Relaxed structures: BaSr4Ca8

Films of BaSr4Ca8 with (100) faces were cut to different thicknesses. Each has the bulk's composition, and bare surfaces. Indices refer to the conventional cell of the ordered crystal (C2/m). The in-plane lattice was held at the bulk's, and all atoms relaxed.

The (100) surface of BaSr4Ca8 (C2/m), 6.3 Å film, relaxed in PBEsol:
13
Lattice="5.6688 0 0 0 16.4587 0 0 0 18.8775" pbc="T T F"
Ca 2.834 10.38 5.724
Sr 0 13.373 6.907
Sr 2.834 6.694 7.628
Ca 0 2.839 7.888
Ca 0 9.554 8.392
Ca 2.834 11.849 8.917
Ba 2.834 15.971 9.439
Ca 2.834 3.633 9.96
Ca 0 5.929 10.485
Ca 0 12.643 10.989
Sr 2.834 8.789 11.249
Sr 0 2.11 11.971
Ca 2.834 5.103 13.154

The (100) surface of BaSr4Ca8 (C2/m), 6.3 Å film, relaxed in r2SCAN:
13
Lattice="5.7837 0 0 0 16.9328 0 0 0 18.8775" pbc="T T F"
Ca 2.892 10.627 5.646
Sr 0 13.675 6.789
Sr 2.892 6.847 7.6
Ca 0 3.057 7.857
Ca 0 9.788 8.345
Ca 2.892 12.181 8.873
Ba 2.892 16.431 9.439
Ca 2.892 3.748 10.004
Ca 0 6.141 10.533
Ca 0 12.872 11.021
Sr 2.892 9.082 11.278
Sr 0 2.254 12.089
Ca 2.892 5.302 13.231

The (100) surface of BaSr4Ca8 (C2/m), 12.6 Å film, relaxed in PBEsol:
26
Lattice="5.6688 0 0 0 16.4587 0 0 0 25.1802" pbc="T T F"
Ca 2.834 11.082 6.552
Ca 0 1.838 7.338
Sr 2.834 7.129 7.257
Sr 0 13.684 7.72
Ca 0 9.703 8.748
Ca 2.834 3.638 9.081
Ba 2.834 16.117 9.426
Ca 0 5.831 9.977
Ca 2.834 12.052 10.127
Sr 0 2.038 11.227
Sr 2.834 8.169 11.197
Ca 0 14.435 11.731
Ca 0 10.584 12.49
Ca 2.834 4.411 12.69
Ca 2.834 0.56 13.449
Sr 0 6.825 13.983
Sr 2.834 12.957 13.954
Ca 0 2.943 15.053
Ca 2.834 9.164 15.203
Ba 0 15.337 15.754
Ca 0 11.357 16.1
Ca 2.834 5.292 16.432
Sr 2.834 1.311 17.46
Ca 2.834 13.157 17.842
Sr 0 7.866 17.924
Ca 0 3.913 18.628

The (100) surface of BaSr4Ca8 (C2/m), 18.9 Å film, relaxed in PBEsol:
39
Lattice="5.6688 0 0 0 16.4587 0 0 0 31.4829" pbc="T T F"
Ca 2.834 11.123 6.658
Sr 2.834 7.185 7.23
Ca 0 1.738 7.321
Sr 0 13.702 7.795
Ca 0 9.745 8.824
Ca 2.834 3.627 8.99
Ba 2.834 16.115 9.456
Ca 0 5.832 9.893
Ca 2.834 12.095 10.258
Sr 0 2.07 11.203
Sr 2.834 8.208 11.153
Ca 0 14.468 11.793
Ca 2.834 4.419 12.612
Ca 0 10.637 12.64
Ca 2.834 0.588 13.428
Sr 0 6.798 13.789
Sr 2.834 12.988 14.119
Ca 0 3.048 15.022
Ca 2.834 9.155 15.113
Ba 0 15.483 15.741
Ca 2.834 5.352 16.37
Ca 0 11.459 16.461
Sr 2.834 1.519 17.364
Sr 0 7.709 17.694
Ca 2.834 13.919 18.055
Ca 0 3.87 18.843
Ca 2.834 10.088 18.871
Ca 0 0.039 19.69
Sr 2.834 6.299 20.33
Sr 0 12.437 20.28
Ca 2.834 2.412 21.225
Ca 0 8.675 21.59
Ba 2.834 14.85 22.027
Ca 2.834 10.88 22.493
Ca 0 4.762 22.659
Sr 0 0.805 23.688
Ca 0 12.769 24.162
Sr 2.834 7.322 24.253
Ca 2.834 3.384 24.825

The (100) surface of BaSr4Ca8 (C2/m), 18.9 Å film, relaxed in r2SCAN:
39
Lattice="5.7837 0 0 0 16.9328 0 0 0 31.4829" pbc="T T F"
Ca 2.892 11.372 6.487
Ca 0 1.737 7.117
Sr 2.892 7.374 7.071
Sr 0 14.021 7.602
Ca 0 9.976 8.687
Ca 2.892 3.701 8.798
Ba 2.892 16.53 9.29
Ca 0 5.953 9.766
Ca 2.892 12.384 10.142
Sr 0 2.086 11.088
Sr 2.892 8.414 11.065
Ca 0 14.836 11.692
Ca 2.892 4.511 12.515
Ca 0 10.918 12.594
Ca 2.892 0.592 13.374
Sr 0 6.973 13.746
Sr 2.892 13.344 14.085
Ca 0 3.139 14.988
Ca 2.892 9.418 15.117
Ba 0 15.929 15.741
Ca 2.892 5.507 16.366
Ca 0 11.786 16.495
Sr 2.892 1.581 17.398
Sr 0 7.952 17.737
Ca 2.892 14.333 18.109
Ca 0 4.007 18.889
Ca 2.892 10.414 18.968
Ca 0 0.089 19.79
Sr 2.892 6.511 20.418
Sr 0 12.839 20.395
Ca 2.892 2.541 21.341
Ca 0 8.972 21.717
Ba 2.892 15.328 22.193
Ca 2.892 11.224 22.685
Ca 0 4.949 22.796
Sr 0 0.904 23.881
Sr 2.892 7.551 24.412
Ca 0 13.188 24.366
Ca 2.892 3.553 24.996
